Relaxed structures: Ga2AlSb3

The amount of Zn in Ga2AlSb3 was varied, by putting it in place of one Ga atom (site 1 of 2) in cells of 24 and 12 atoms. In each cell the atoms and the lattice relaxed.

Zn substituting for Ga (site 1 of 2) in Ga2AlSb3 (P3m1), 12.5% Zn, relaxed in PBE (VASP):
{"group": "P3m1", "cell": {"a": 8.77, "c": 10.781}, "sites": [["Al", "1c", "2/3", "1/3", 0.9976], ["Al", "3d", 0.1655, 0.3309, 0.0004], ["Ga", "1b", "1/3", "2/3", 0.3363], ["Ga", "3d", 0.3349, 0.1674, 0.3359], ["Ga", "3d", 0.502, 0.0041, 0.6649], ["Sb", "1a", 0, 0, 0.9146], ["Sb", "1b", "1/3", "2/3", 0.5846], ["Sb", "1c", "2/3", "1/3", 0.2476], ["Sb", "3d", 0.001, 0.5005, 0.915], ["Sb", "3d", 0.1669, 0.3338, 0.2506], ["Sb", "3d", 0.3279, 0.1639, 0.5831], ["Zn", "1a", 0, 0, 0.6698]]}

Zn substituting for Ga (site 1 of 2) in Ga2AlSb3 (P3m1), 25% Zn, relaxed in PBE (VASP):
12
Lattice="2.1963 -3.804 0 -4.3925 0 0 0 0 -21.4159" pbc="T T T"
Sb 0 -2.536 -20.539
Ga 0 -2.536 -17.836
Sb -2.196 -1.268 -16.952
Ga -2.196 -1.268 -14.25
Sb 0 0 -13.372
Al 0 0 -10.65
Sb 0 -2.536 -9.779
Zn 0 -2.536 -7.089
Sb -2.196 -1.268 -6.299
Ga -2.196 -1.268 -3.639
Sb 0 0 -2.719
Al 0 0 -0.018
